Relaxed structures: CaTaPd6

In CaTaPd6, a fraction x of the Pd atoms was replaced by Ni. Every composition used one cell of 16 atoms with 12 of these sites, and the atoms and the lattice relaxed.

CaTaPd6 (P4/mmm), relaxed in r2SCAN (VASP):
{"group": "P4/mmm", "cell": {"a": 4.007, "c": 8.051}, "sites": [["Ca", "1a", 0, 0, 0], ["Pd", "1c", 0.5, 0.5, 0], ["Pd", "1d", 0.5, 0.5, 0.5], ["Pd", "4i", 0, 0.5, 0.2691], ["Ta", "1b", 0, 0, 0.5]]}

CaTaPd6 (P4/mmm), relaxed in PBEsol (VASP):
{"group": "P4/mmm", "cell": {"a": 3.972, "c": 7.975}, "sites": [["Ca", "1a", 0, 0, 0], ["Pd", "1c", 0.5, 0.5, 0], ["Pd", "1d", 0.5, 0.5, 0.5], ["Pd", "4i", 0, 0.5, 0.2678], ["Ta", "1b", 0, 0, 0.5]]}

CaTaPd6 (P4/mmm), relaxed in N12 (VASP):
{"group": "P4/mmm", "cell": {"a": 3.99, "c": 8.004}, "sites": [["Ca", "1a", 0, 0, 0], ["Pd", "1c", 0.5, 0.5, 0], ["Pd", "1d", 0.5, 0.5, 0.5], ["Pd", "4i", 0, 0.5, 0.2684], ["Ta", "1b", 0, 0, 0.5]]}

Ca2Ta2NiPd11 (I4/mmm), relaxed in PBEsol (VASP):
{"group": "I4/mmm", "cell": {"a": 5.603, "c": 15.793}, "sites": [["Ca", "4c", 0, 0.5, 0], ["Ni", "2a", 0, 0, 0], ["Pd", "2b", 0, 0, 0.5], ["Pd", "4e", 0, 0, 0.2509], ["Pd", "16m", 0.2482, 0.2482, 0.1321], ["Ta", "4d", 0, 0.5, 0.25]]}

Ca2Ta2NiPd11 (I4/mmm), relaxed in N12 (VASP):
{"group": "I4/mmm", "cell": {"a": 5.628, "c": 15.862}, "sites": [["Ca", "4c", 0, 0.5, 0], ["Ni", "2a", 0, 0, 0], ["Pd", "2b", 0, 0, 0.5], ["Pd", "4e", 0, 0, 0.251], ["Pd", "16m", 0.2481, 0.2481, 0.1325], ["Ta", "4d", 0, 0.5, 0.25]]}

CaTaNi4Pd2 (P-4m2), relaxed in r2SCAN (VASP):
{"group": "P-4m2", "cell": {"a": 3.804, "c": 7.75}, "sites": [["Ca", "1a", 0, 0, 0], ["Ni", "1b", 0.5, 0.5, 0], ["Ni", "1c", 0.5, 0.5, 0.5], ["Ni", "2g", 0, 0.5, 0.7212], ["Pd", "2g", 0, 0.5, 0.262], ["Ta", "1d", 0, 0, 0.5]]}

CaTaNi4Pd2 (P-4m2), relaxed in PBEsol (VASP):
{"group": "P-4m2", "cell": {"a": 3.776, "c": 7.699}, "sites": [["Ca", "1a", 0, 0, 0], ["Ni", "1b", 0.5, 0.5, 0], ["Ni", "1c", 0.5, 0.5, 0.5], ["Ni", "2g", 0, 0.5, 0.7233], ["Pd", "2g", 0, 0.5, 0.2615], ["Ta", "1d", 0, 0, 0.5]]}

CaTaNi4Pd2 (P-4m2), relaxed in N12 (VASP):
{"group": "P-4m2", "cell": {"a": 3.788, "c": 7.731}, "sites": [["Ca", "1a", 0, 0, 0], ["Ni", "1b", 0.5, 0.5, 0], ["Ni", "1c", 0.5, 0.5, 0.5], ["Ni", "2g", 0, 0.5, 0.7204], ["Pd", "2g", 0, 0.5, 0.2622], ["Ta", "1d", 0, 0, 0.5]]}

Ca2Ta2Ni11Pd (I4/mmm), relaxed in PBEsol (VASP):
{"group": "I4/mmm", "cell": {"a": 5.3, "c": 14.737}, "sites": [["Ca", "4d", 0, 0.5, 0.25], ["Ni", "2b", 0, 0, 0.5], ["Ni", "4e", 0, 0, 0.2491], ["Ni", "16m", 0.2437, 0.2437, 0.3828], ["Pd", "2a", 0, 0, 0], ["Ta", "4c", 0, 0.5, 0]]}

Ca2Ta2Ni11Pd (I4/mmm), relaxed in N12 (VASP):
{"group": "I4/mmm", "cell": {"a": 5.314, "c": 14.789}, "sites": [["Ca", "4d", 0, 0.5, 0.25], ["Ni", "2b", 0, 0, 0.5], ["Ni", "4e", 0, 0, 0.249], ["Ni", "16m", 0.243, 0.243, 0.3837], ["Pd", "2a", 0, 0, 0], ["Ta", "4c", 0, 0.5, 0]]}

CaTaNi6 (P4/mmm), relaxed in r2SCAN (VASP):
{"group": "P4/mmm", "cell": {"a": 3.713, "c": 7.445}, "sites": [["Ca", "1a", 0, 0, 0], ["Ni", "1c", 0.5, 0.5, 0], ["Ni", "1d", 0.5, 0.5, 0.5], ["Ni", "4i", 0, 0.5, 0.2693], ["Ta", "1b", 0, 0, 0.5]]}

CaTaNi6 (P4/mmm), relaxed in PBEsol (VASP):
{"group": "P4/mmm", "cell": {"a": 3.69, "c": 7.41}, "sites": [["Ca", "1a", 0, 0, 0], ["Ni", "1c", 0.5, 0.5, 0], ["Ni", "1d", 0.5, 0.5, 0.5], ["Ni", "4i", 0, 0.5, 0.2683], ["Ta", "1b", 0, 0, 0.5]]}

CaTaNi6 (P4/mmm), relaxed in N12 (VASP):
{"group": "P4/mmm", "cell": {"a": 3.699, "c": 7.437}, "sites": [["Ca", "1a", 0, 0, 0], ["Ni", "1c", 0.5, 0.5, 0], ["Ni", "1d", 0.5, 0.5, 0.5], ["Ni", "4i", 0, 0.5, 0.2705], ["Ta", "1b", 0, 0, 0.5]]}
